Computed properties of BaIrAl2In2 (Pmc21)

BaIrAl2In2 was built from BaIrIn4 (Pmma) by replacing 50% of the In by Al in an ordered pattern.

Method
r2SCAN: meta-GGA DFT (our DFT code), gave the structure
HSE06: hybrid DFT (our DFT code), relaxed for itself
PBEsol: plane-wave DFT (our DFT code), relaxed for itself
PET-OMat-S: machine-learned potential, relaxed for itself

Computing times, on virtual CPUs of a shared Intel Xeon server
Method | k-points | One run
r2SCAN (our DFT code) | 4×7×4 | 5.6 min on 1 CPU
r2SCAN (VASP) | 4×7×4 | not given
PBEsol (our DFT code) | 4×7×4 | 4.2 min on 1 CPU
r2SCAN+SOC (our DFT code) | 4×7×4 | 7 min on 2 CPUs
HSE06 (our DFT code) | 4×7×4 | 3.2 min on 6 CPUs
HISS (our DFT code) | 4×7×4 | 3.2 min on 6 CPUs
PET-OMat-S | n/a | under 1 s on 1 CPU
One run is the wall time to compute the 12-atom cell from scratch, at fixed geometry with those k-points, plus any analysis of its bands, orbitals and charges, which differs between methods.

HSE06 tends to make a metal's bands too wide and its moments too large, so a GGA is often nearer to measurement. The density of states is a broadened average over interpolated bands, and can be 20% or more from the value at the Fermi level itself.

Properties
Property | r2SCAN | HSE06 | PBEsol | PET-OMat-S
Formation energy (eV/atom) | −0.468 | −0.486 | −0.399 | −0.366
Volume per atom (Å³) | 23.69 | 23.44 | 22.87 | 24.00
Bulk modulus (GPa) | n/a | n/a | 62 | 54
Density of states within 0.4 eV of E_F (states/eV per atom) | 0.28 | 0.23 | 0.31 | n/a
Shear modulus (GPa) | n/a | n/a | 37 | 29
Debye temperature from elasticity (K) | n/a | n/a | 260 | 232

It has no band gap in r2SCAN. It has none in HSE06 or HISS either.

Stability
At 0 K, PBEsol finds no imaginary vibration at the zone centre, though PET-OMat-S finds a vibration that is very soft or unstable. Its r2SCAN energy of mixing from BaIrIn4 and BaIrAl4 in the Pmma structure is +75 meV/atom.

Structure
{"space_group": "Pmc21 (No. 26)", "abc_angstrom": [4.195, 7.814, 8.673], "angles": [90, 90, 90], "sites": [["In", "2a", 0, 0.0031, 0.9858], ["Al", "2b", 0.5, 0.0214, 0.2414], ["Al", "2b", 0.5, 0.7113, 0.0909], ["In", "2b", 0.5, 0.6943, 0.4379], ["Ba", "2a", 0, 0.3783, 0.2624], ["Ir", "2a", 0, 0.1841, 0.7316]]}